Relaxed structures: TiAu2Zn2

Films of TiAu2Zn2 with (001) faces were cut to different thicknesses. Each has the bulk's composition, and bare surfaces. Indices refer to the conventional cell of the ordered crystal (Cmcm). The in-plane lattice was held at the bulk's, and all atoms relaxed.

TiAu2Zn2 (Cmcm), relaxed in PBEsol (our DFT code):
{"group": "Cmcm", "cell": {"a": 4.2, "b": 17.165, "c": 4.311}, "sites": [["Au", "4c", 0, 0.0529, 0.25], ["Au", "4c", 0, 0.2544, 0.25], ["Ti", "4c", 0, 0.1478, 0.75], ["Zn", "4c", 0, 0.3512, 0.75], ["Zn", "4c", 0, 0.4531, 0.25]]}

TiAu2Zn2 (Cmcm), relaxed in BEEF-vdW (VASP):
{"group": "Cmcm", "cell": {"a": 4.307, "b": 17.567, "c": 4.415}, "sites": [["Au", "4c", 0, 0.0536, 0.25], ["Au", "4c", 0, 0.2538, 0.25], ["Ti", "4c", 0, 0.1486, 0.75], ["Zn", "4c", 0, 0.351, 0.75], ["Zn", "4c", 0, 0.4513, 0.25]]}

TiAu2Zn2 (Cmcm), relaxed in r2SCAN+SOC (our DFT code):
{"group": "Cmcm", "cell": {"a": 4.218, "b": 17.382, "c": 4.302}, "sites": [["Au", "4c", 0, 0.0535, 0.25], ["Au", "4c", 0, 0.2562, 0.25], ["Ti", "4c", 0, 0.1484, 0.75], ["Zn", "4c", 0, 0.3517, 0.75], ["Zn", "4c", 0, 0.4536, 0.25]]}

The (001) surface of TiAu2Zn2 (Cmcm), 4.3 Å film, relaxed in r2SCAN (our DFT code):
10
Lattice="8.9477 0.0164 0 -1.0037 4.1012 0 0 0 15.1552" pbc="T T F"
Zn 0.769 2.362 5.846
Zn 6.889 1.686 6.044
Au 7.787 4.079 6.07
Au 3.003 2.908 7.187
Ti 2.173 0.532 7.409
Ti 5.771 3.586 7.747
Au 4.941 1.209 7.968
Au 0.157 0.038 9.085
Zn 1.055 2.432 9.111
Zn 7.175 1.756 9.309

The (001) surface of TiAu2Zn2 (Cmcm), 4.3 Å film, relaxed in PBEsol (our DFT code):
10
Lattice="8.8354 0.0002 0 -0.9984 4.0798 0 0 0 15.1552" pbc="T T F"
Zn 0.738 2.343 5.852
Zn 6.757 1.654 6.087
Au 7.659 4.036 6.09
Au 2.988 2.893 7.141
Ti 2.152 0.527 7.376
Ti 5.685 3.553 7.779
Au 4.849 1.187 8.015
Au 0.178 0.044 9.066
Zn 1.08 2.426 9.068
Zn 7.099 1.737 9.303

The (001) surface of TiAu2Zn2 (Cmcm), 4.3 Å film, relaxed in BEEF-vdW (VASP):
10
Lattice="9.043 -0.0045 0 -1.0241 4.1845 0 0 0 15.1552" pbc="T T F"
Zn 0.8 2.413 5.717
Zn 6.87 1.681 6.05
Au 7.842 4.137 6.045
Au 3.088 2.973 7.055
Ti 2.2 0.539 7.359
Ti 5.818 3.642 7.796
Au 4.931 1.207 8.101
Au 0.177 0.043 9.11
Zn 1.149 2.499 9.106
Zn 7.219 1.767 9.438

The (001) surface of TiAu2Zn2 (Cmcm), 4.3 Å film, relaxed in r2SCAN+SOC (our DFT code):
10
Lattice="8.9475 0.0189 0 -1.0025 4.0963 0 0 0 15.1552" pbc="T T F"
Zn 0.775 2.361 5.852
Zn 6.905 1.69 6.026
Au 7.797 4.079 6.077
Au 2.993 2.903 7.211
Ti 2.168 0.531 7.423
Ti 5.777 3.585 7.732
Au 4.952 1.212 7.944
Au 0.148 0.036 9.078
Zn 1.04 2.425 9.129
Zn 7.17 1.755 9.303

The (001) surface of TiAu2Zn2 (Cmcm), 6.5 Å film, relaxed in r2SCAN (our DFT code):
15
Lattice="8.9477 0.0164 0 -1.0037 4.1012 0 0 0 17.3105" pbc="T T F"
Zn 0.168 2.215 6.094
Au 7.126 3.917 6.471
Ti 2.445 0.598 6.586
Zn 5.999 1.468 6.628
Au 3.618 3.059 6.641
Au 0.927 0.227 8.655
Au 4.254 1.041 8.655
Zn 7.792 1.907 8.655
Zn 1.927 2.645 8.655
Ti 5.522 3.525 8.655
Ti 2.445 0.598 10.724
Zn 5.999 1.468 10.683
Au 3.618 3.059 10.669
Au 7.126 3.917 10.84
Zn 0.168 2.215 11.217

The (001) surface of TiAu2Zn2 (Cmcm), 6.5 Å film, relaxed in PBEsol (our DFT code):
15
Lattice="8.8354 0.0002 0 -0.9984 4.0798 0 0 0 17.3105" pbc="T T F"
Zn 0.18 2.206 6.122
Au 7.033 3.883 6.458
Ti 2.412 0.59 6.593
Zn 5.91 1.446 6.625
Au 3.581 3.038 6.661
Au 0.892 0.218 8.655
Au 4.184 1.024 8.655
Zn 7.682 1.88 8.655
Zn 1.886 2.624 8.655
Ti 5.461 3.499 8.655
Au 3.581 3.038 10.65
Ti 2.412 0.59 10.717
Zn 5.91 1.446 10.686
Au 7.033 3.883 10.852
Zn 0.18 2.206 11.188

The (001) surface of TiAu2Zn2 (Cmcm), 6.5 Å film, relaxed in BEEF-vdW (VASP):
15
Lattice="9.043 -0.0045 0 -1.0241 4.1845 0 0 0 17.3105" pbc="T T F"
Zn 0.242 2.277 5.896
Au 7.193 3.978 6.295
Zn 6.072 1.486 6.519
Au 3.633 3.107 6.57
Ti 2.457 0.601 6.658
Au 0.802 0.196 8.655
Au 4.35 1.065 8.655
Zn 7.81 1.911 8.655
Zn 1.897 2.682 8.655
Ti 5.639 3.598 8.655
Ti 2.457 0.601 10.652
Au 3.633 3.107 10.74
Zn 6.072 1.486 10.791
Au 7.193 3.978 11.016
Zn 0.242 2.277 11.415

The (001) surface of TiAu2Zn2 (Cmcm), 6.5 Å film, relaxed in r2SCAN+SOC (our DFT code):
15
Lattice="8.9475 0.0189 0 -1.0025 4.0963 0 0 0 17.3105" pbc="T T F"
Zn 0.159 2.21 6.105
Au 7.126 3.915 6.505
Ti 2.454 0.601 6.586
Zn 6.001 1.469 6.627
Au 3.61 3.054 6.653
Au 0.944 0.231 8.655
Au 4.262 1.043 8.655
Zn 7.803 1.91 8.655
Zn 1.925 2.642 8.655
Ti 5.509 3.519 8.655
Ti 2.454 0.601 10.724
Zn 6.001 1.469 10.683
Au 3.61 3.054 10.657
Au 7.126 3.915 10.806
Zn 0.159 2.21 11.206

The (001) surface of TiAu2Zn2 (Cmcm), 8.6 Å film, relaxed in r2SCAN (our DFT code):
20
Lattice="8.9477 0.0164 0 -1.0037 4.1012 0 0 0 19.4657" pbc="T T F"
Zn 0.21 2.225 5.885
Au 7.256 3.949 6.474
Ti 2.317 0.567 6.596
Zn 5.983 1.464 6.58
Au 3.444 3.016 6.592
Zn 7.795 1.908 8.533
Ti 5.426 3.501 8.461
Au 4.216 1.032 8.664
Au 0.973 0.238 8.784
Zn 1.957 2.652 8.818
Zn 5.987 1.465 10.648
Au 6.971 3.879 10.682
Au 3.728 3.086 10.802
Zn 0.149 2.21 10.932
Ti 2.518 0.616 11.005
Au 4.5 1.101 12.873
Zn 1.961 2.653 12.886
Ti 5.627 3.55 12.869
Au 0.688 0.168 12.992
Zn 7.734 1.893 13.58

The (001) surface of TiAu2Zn2 (Cmcm), 8.6 Å film, relaxed in PBEsol (our DFT code):
20
Lattice="8.8354 0.0002 0 -0.9984 4.0798 0 0 0 19.4657" pbc="T T F"
Zn 0.228 2.218 5.968
Au 7.135 3.908 6.464
Ti 2.331 0.571 6.6
Zn 5.877 1.438 6.597
Au 3.466 3.01 6.621
Zn 7.681 1.88 8.542
Ti 5.389 3.481 8.496
Au 0.931 0.228 8.745
Au 4.149 1.015 8.696
Zn 1.92 2.632 8.782
Zn 5.917 1.448 10.683
Au 6.906 3.852 10.721
Au 3.688 3.065 10.769
Zn 0.156 2.2 10.923
Ti 2.448 0.599 10.97
Au 4.371 1.07 12.844
Zn 1.96 2.642 12.868
Ti 5.505 3.509 12.866
Au 0.701 0.172 13.002
Zn 7.609 1.862 13.497

The (001) surface of TiAu2Zn2 (Cmcm), 8.6 Å film, relaxed in BEEF-vdW (VASP):
20
Lattice="9.043 -0.0045 0 -1.0241 4.1845 0 0 0 19.4657" pbc="T T F"
Zn 0.354 2.304 5.728
Au 7.391 4.026 6.347
Au 3.553 3.087 6.439
Zn 6.027 1.475 6.473
Ti 2.402 0.588 6.58
Ti 5.501 3.564 8.4
Zn 7.834 1.917 8.507
Au 4.272 1.045 8.685
Zn 1.979 2.702 8.703
Au 0.981 0.24 8.768
Au 7.038 3.94 10.698
Zn 6.04 1.478 10.762
Au 3.747 3.135 10.781
Zn 0.185 2.263 10.958
Ti 2.518 0.616 11.066
Ti 5.617 3.592 12.886
Au 4.466 1.093 13.026
Zn 1.992 2.705 12.993
Au 0.628 0.154 13.118
Zn 7.665 1.876 13.738

The (001) surface of TiAu2Zn2 (Cmcm), 8.6 Å film, relaxed in r2SCAN+SOC (our DFT code):
20
Lattice="8.9475 0.0189 0 -1.0025 4.0963 0 0 0 19.4657" pbc="T T F"
Zn 0.183 2.216 5.888
Au 7.255 3.946 6.512
Ti 2.303 0.564 6.608
Zn 5.999 1.468 6.576
Au 3.406 3.004 6.614
Zn 7.808 1.911 8.531
Ti 5.411 3.495 8.462
Au 4.228 1.035 8.643
Au 0.983 0.24 8.801
Zn 1.961 2.651 8.847
Zn 5.984 1.464 10.619
Au 6.962 3.875 10.665
Au 3.717 3.08 10.823
Zn 0.137 2.204 10.935
Ti 2.534 0.62 11.004
Au 4.539 1.111 12.852
Zn 1.946 2.647 12.89
Ti 5.642 3.552 12.858
Au 0.69 0.169 12.954
Zn 7.762 1.9 13.578
